Relaxed structures: Sb2SeTe2

In Sb2SeTe2, one Se atom in 7 was replaced by Ge or Bi. All runs used one cell of 35 atoms, in which the atoms and the lattice relaxed.

Sb2SeTe2 (R-3m), relaxed in r2SCAN+D3(BJ) (our DFT code):
{"group": "R-3m", "cell": {"a": 4.197, "c": 30.369}, "sites": [["Sb", "6c", 0, 0, 0.392], ["Se", "3a", 0, 0, 0], ["Te", "6c", 0, 0, 0.2177]]}

Sb2SeTe2 (R-3m), relaxed in optB88-vdW (CP2K):
{"group": "R-3m", "cell": {"a": 4.309, "c": 30.396}, "sites": [["Sb", "6c", 0, 0, 0.3931], ["Se", "3a", 0, 0, 0], ["Te", "6c", 0, 0, 0.2155]]}

Ge substituting for Se in Sb2SeTe2 (R-3m), 1 in 7, relaxed in r2SCAN+D3(BJ) (our DFT code):
{"group": "R-3", "cell": {"a": 11.055, "c": 30.275}, "sites": [["Ge", "3a", 0, 0, 0], ["Sb", "6c", 0, 0, 0.3944], ["Sb", "18f", 0.0468, 0.2303, 0.0564], ["Sb", "18f", 0.0486, 0.2395, 0.274], ["Se", "18f", 0.0484, 0.24, 0.6667], ["Te", "6c", 0, 0, 0.217], ["Te", "18f", 0.0484, 0.2371, 0.8845], ["Te", "18f", 0.0499, 0.2379, 0.4498]]}

Ge substituting for Se in Sb2SeTe2 (R-3m), 1 in 7, relaxed in rVV10 (our DFT code):
{"group": "R-3", "cell": {"a": 11.342, "c": 30.037}, "sites": [["Ge", "3a", 0, 0, 0], ["Sb", "6c", 0, 0, 0.3953], ["Sb", "18f", 0.047, 0.2311, 0.059], ["Sb", "18f", 0.0487, 0.239, 0.2725], ["Se", "18f", 0.0479, 0.2391, 0.6666], ["Te", "6c", 0, 0, 0.2141], ["Te", "18f", 0.0482, 0.2377, 0.8811], ["Te", "18f", 0.0496, 0.2381, 0.453]]}

Ge substituting for Se in Sb2SeTe2 (R-3m), 1 in 7, relaxed in r2SCAN+rVV10 (our DFT code):
{"group": "R-3", "cell": {"a": 11.065, "c": 30.309}, "sites": [["Ge", "3a", 0, 0, 0], ["Sb", "6c", 0, 0, 0.3944], ["Sb", "18f", 0.0467, 0.8164, 0.0564], ["Sb", "18f", 0.0486, 0.809, 0.2739], ["Se", "18f", 0.0484, 0.8084, 0.6667], ["Te", "6c", 0, 0, 0.2169], ["Te", "18f", 0.0484, 0.8113, 0.8844], ["Te", "18f", 0.0499, 0.8121, 0.4499]]}

Ge substituting for Se in Sb2SeTe2 (R-3m), 1 in 7, relaxed in optB88-vdW (CP2K):
{"group": "R-3", "cell": {"a": 11.381, "c": 30.221}, "sites": [["Ge", "3a", 0, 0, 0], ["Sb", "6c", 0, 0, 0.3948], ["Sb", "18f", 0.0471, 0.2319, 0.0586], ["Sb", "18f", 0.0483, 0.239, 0.273], ["Se", "18f", 0.0482, 0.2398, 0.6667], ["Te", "6c", 0, 0, 0.2148], ["Te", "18f", 0.0483, 0.2376, 0.8818], ["Te", "18f", 0.0509, 0.2376, 0.4525]]}

Bi substituting for Se in Sb2SeTe2 (R-3m), 1 in 7, relaxed in r2SCAN+D3(BJ) (our DFT code):
{"group": "R-3", "cell": {"a": 11.122, "c": 30.398}, "sites": [["Bi", "3a", 0, 0, 0], ["Sb", "6c", 0, 0, 0.3945], ["Sb", "18f", 0.0463, 0.8083, 0.2747], ["Sb", "18f", 0.0484, 0.8061, 0.0604], ["Se", "18f", 0.0474, 0.8087, 0.6669], ["Te", "6c", 0, 0, 0.218], ["Te", "18f", 0.0488, 0.8103, 0.884], ["Te", "18f", 0.0592, 0.8212, 0.4513]]}

Bi substituting for Se in Sb2SeTe2 (R-3m), 1 in 7, relaxed in rVV10 (our DFT code):
{"group": "R-3", "cell": {"a": 11.399, "c": 30.215}, "sites": [["Bi", "3a", 0, 0, 0], ["Sb", "6c", 0, 0, 0.3951], ["Sb", "18f", 0.0462, 0.8082, 0.273], ["Sb", "18f", 0.0489, 0.8067, 0.0624], ["Se", "18f", 0.0474, 0.809, 0.6667], ["Te", "6c", 0, 0, 0.2151], ["Te", "18f", 0.0487, 0.81, 0.8808], ["Te", "18f", 0.058, 0.8203, 0.454]]}

Bi substituting for Se in Sb2SeTe2 (R-3m), 1 in 7, relaxed in r2SCAN+rVV10 (our DFT code):
{"group": "R-3", "cell": {"a": 11.132, "c": 30.437}, "sites": [["Bi", "3a", 0, 0, 0], ["Sb", "6c", 0, 0, 0.3944], ["Sb", "18f", 0.0465, 0.2382, 0.2747], ["Sb", "18f", 0.0484, 0.2423, 0.0604], ["Se", "18f", 0.0475, 0.2387, 0.6668], ["Te", "6c", 0, 0, 0.2181], ["Te", "18f", 0.0488, 0.2385, 0.884], ["Te", "18f", 0.059, 0.2379, 0.4513]]}

Bi substituting for Se in Sb2SeTe2 (R-3m), 1 in 7, relaxed in optB88-vdW (CP2K):
{"group": "R-3", "cell": {"a": 11.438, "c": 30.383}, "sites": [["Bi", "3a", 0, 0, 0], ["Sb", "6c", 0, 0, 0.395], ["Sb", "18f", 0.046, 0.238, 0.2734], ["Sb", "18f", 0.0489, 0.2423, 0.0617], ["Se", "18f", 0.0476, 0.2389, 0.6667], ["Te", "6c", 0, 0, 0.2157], ["Te", "18f", 0.0487, 0.2387, 0.8815], ["Te", "18f", 0.0586, 0.2375, 0.4535]]}
